SrLiSF (P4/nmm)

SrLiSF was built from SrCuSF (P4/nmm) by replacing Cu by Li.

Method
r2SCAN: meta-GGA DFT (our DFT code), gave the structure
HSE06: hybrid DFT (VASP), relaxed for itself
PBEsol: plane-wave DFT (our DFT code), relaxed for itself
RPA@r2SCAN: random-phase approximation (VASP), at the r2SCAN geometry

Computing times, on virtual CPUs of a shared AMD EPYC server
Method | k-points | One run
r2SCAN (our DFT code) | 7×7×3 | 18 s on 1 CPU
PBEsol (our DFT code) | 7×7×3 | 14 s on 1 CPU
r2SCAN+SOC (our DFT code) | 7×7×3 | 48 s on 1 CPU
HSE06 (VASP) | 4×4×2 | not given
RPA@r2SCAN (VASP) | n/a | not given
One run is the wall time to compute the 8-atom cell from scratch, at fixed geometry with those k-points, plus any analysis of its bands, orbitals and charges, which differs between methods. Semilocal runs correct the energies, forces and stresses of HSE06 (VASP) for a coarse k-mesh, and a single run's time leaves them out. The RPA's time for a cell covers about twenty starts of its program, on the primitive cell and several k-meshes, which count as one run.

The formation energy's elemental references include the S8 molecule. The RPA's numerical error is about 5 meV per atom in a crystal with a clear gap and 15 in one without, or at times three times that, so it doesn't resolve smaller differences. The HSE06 k-mesh is coarse, which can put its gap about 0.05 eV off.

Structure
{"space_group": "P4/nmm (No. 129, origin choice 1)", "abc_angstrom": [3.985, 3.985, 8.814], "angles": [90, 90, 90], "sites": [["F", "2b", 0, 0, 0.5], ["S", "2c", 0, 0.5, 0.1616], ["Li", "2a", 0, 0, 0], ["Sr", "2c", 0.5, 0, 0.3365]]}

Sr has 4 F at 2.46 Å.

Stability
At 0 K, r2SCAN finds no imaginary vibration at the zone centre.

Properties
Band gap (eV): r2SCAN gives 4.21, HSE06 gives 4.70, PBEsol gives 3.56
Formation energy (eV/atom): r2SCAN gives −2.789, HSE06 gives −2.647, PBEsol gives −2.552, RPA@r2SCAN gives −2.806
Volume per atom (Å³): r2SCAN gives 17.50, HSE06 gives 17.56, PBEsol gives 17.05
Mean static permittivity: r2SCAN gives 10.0, PBEsol gives 10.6
Bulk modulus (GPa): PBEsol gives 54
Harmonic-mean electron mass (m_e): r2SCAN gives 0.556, HSE06 gives 0.532, PBEsol gives 0.539
Harmonic-mean hole mass (m_e): HSE06 gives 0.96

In r2SCAN the gap is direct; the valence edge is mainly S p; the conduction edge is mainly Sr d and Li p.